Relaxed structures: Hf4TiCN4

A uniaxial stress strained Hf4TiCN4 along [11-20]. Positive strain is tensile. The atoms and the rest of the lattice relaxed, so that the only stress is the imposed one.

Hf4TiCN4 (R3m), -0.75% uniaxial strain along [11-20], relaxed in PBE (VASP):
{"group": "Cm", "cell": {"a": 5.537, "b": 3.168, "c": 13.13, "beta": 97.98}, "sites": [["C", "2a", 0.4031, 0.5, 0.7078], ["Hf", "2a", 0.2028, 0, 0.6083], ["Hf", "2a", 0.3003, 0.5, 0.3997], ["Hf", "2a", 0.3992, 0, 0.1985], ["Hf", "2a", 0.4974, 0.5, 0.9935], ["N", "2a", 0.0005, 0.5, 0.5002], ["N", "2a", 0.1, 0, 0.2998], ["N", "2a", 0.1981, 0.5, 0.0954], ["N", "2a", 0.2987, 0, 0.8983], ["Ti", "2a", 0.0999, 0.5, 0.7986]]}

Hf4TiCN4 (R3m), +0.75% uniaxial strain along [11-20], relaxed in PBE (VASP):
{"group": "Cm", "cell": {"a": 5.52, "b": 3.216, "c": 13.078, "beta": 98.17}, "sites": [["C", "2a", 0.0979, 0, 0.2924], ["Hf", "2a", 0.0018, 0, 0.0067], ["Hf", "2a", 0.1002, 0.5, 0.8014], ["Hf", "2a", 0.2006, 0, 0.6004], ["Hf", "2a", 0.2972, 0.5, 0.3915], ["N", "2a", 0.0005, 0.5, 0.5001], ["N", "2a", 0.1997, 0.5, 0.1013], ["N", "2a", 0.3012, 0, 0.9046], ["N", "2a", 0.4001, 0.5, 0.7002], ["Ti", "2a", 0.4008, 0, 0.2014]]}

Hf4TiCN4 (R3m), +1.5% uniaxial strain along [11-20], relaxed in PBE (VASP):
{"group": "Cm", "cell": {"a": 5.511, "b": 3.24, "c": 13.052, "beta": 98.26}, "sites": [["C", "2a", 0.0984, 0, 0.2925], ["Hf", "2a", 0.0015, 0, 0.0067], ["Hf", "2a", 0.0998, 0.5, 0.8013], ["Hf", "2a", 0.201, 0, 0.6006], ["Hf", "2a", 0.2972, 0.5, 0.3915], ["N", "2a", 0.001, 0.5, 0.5002], ["N", "2a", 0.1989, 0.5, 0.101], ["N", "2a", 0.3008, 0, 0.9046], ["N", "2a", 0.4002, 0.5, 0.7002], ["Ti", "2a", 0.4012, 0, 0.2014]]}

Hf4TiCN4 (R3m), +1.5% uniaxial strain along [11-20], other dimensions held, relaxed in PBE (VASP):
{"group": "Cm", "cell": {"a": 5.528, "b": 3.24, "c": 13.104, "beta": 98.08}, "sites": [["C", "2a", 0.4016, 0.5, 0.7074], ["Hf", "2a", 0.2029, 0, 0.6086], ["Hf", "2a", 0.2991, 0.5, 0.3994], ["Hf", "2a", 0.4001, 0, 0.1987], ["Hf", "2a", 0.4985, 0.5, 0.9933], ["N", "2a", 0.0998, 0, 0.2998], ["N", "2a", 0.1991, 0.5, 0.0954], ["N", "2a", 0.3011, 0, 0.8992], ["N", "2a", 0.4991, 0, 0.4997], ["Ti", "2a", 0.0986, 0.5, 0.7984]]}
